Computed properties of Pd3Pt3Ge8 (P2/m)

Pd3Pt3Ge8 was derived from Pt3Ge4 (R-3m) by replacing 50% of the Pt by Pd in an ordered pattern.

Method
Structure relaxed by PBEsol in the program VASP. Relaxed separately: the machine-learned potential MACE-MPA-0.

Computing times, on virtual CPUs of a shared Intel Xeon server
Method | k-points | One run
PBEsol (VASP) | 12×7×6 | not given
r2SCAN (GPAW) | 12×7×6 | 17 min on 8 CPUs
MACE-MPA-0 | n/a | under 1 s on 1 CPU
One run is the wall time to compute the 14-atom cell from scratch, at fixed geometry with those k-points, plus any analysis of its bands, orbitals and charges, which differs between methods.

The density of states is a broadened average over interpolated bands, and can be 20% or more from the value at the Fermi level itself.

Structure
data_Pd3Pt3Ge8
_symmetry_space_group_name_H-M 'P2/m'
_symmetry_Int_Tables_number 10
_cell_length_a 6.83
_cell_length_b 3.966
_cell_length_c 9.227
_cell_angle_alpha 90
_cell_angle_beta 104.33
_cell_angle_gamma 90
loop_
_atom_site_label
_atom_site_fract_x
_atom_site_fract_y
_atom_site_fract_z
Ge1 0.1971 0 0.5898
Ge2 0.3022 0.5 0.4087
Ge3 0.1174 0.5 0.8594
Ge4 0.3812 0 0.1423
Pt1 0 0 0
Pd1 0.5 0.5 0
Pd2 0.1014 0 0.3011
Pt2 0.5994 0.5 0.2983

Properties
Property | PBEsol | MACE-MPA-0
Formation energy (eV/atom) | −0.373 | −0.346
Volume per atom (Å³) | 17.29 | 17.86
Bulk modulus (GPa) | n/a | 111
Density of states within 0.4 eV of E_F (states/eV per atom) | 0.34 | n/a

It has no band gap in PBEsol, and the states at the Fermi level are mainly Ge p, Pt d and Pd d.

Stability
At 0 K, MACE-MPA-0 finds no imaginary vibration in a supercell of 56 atoms.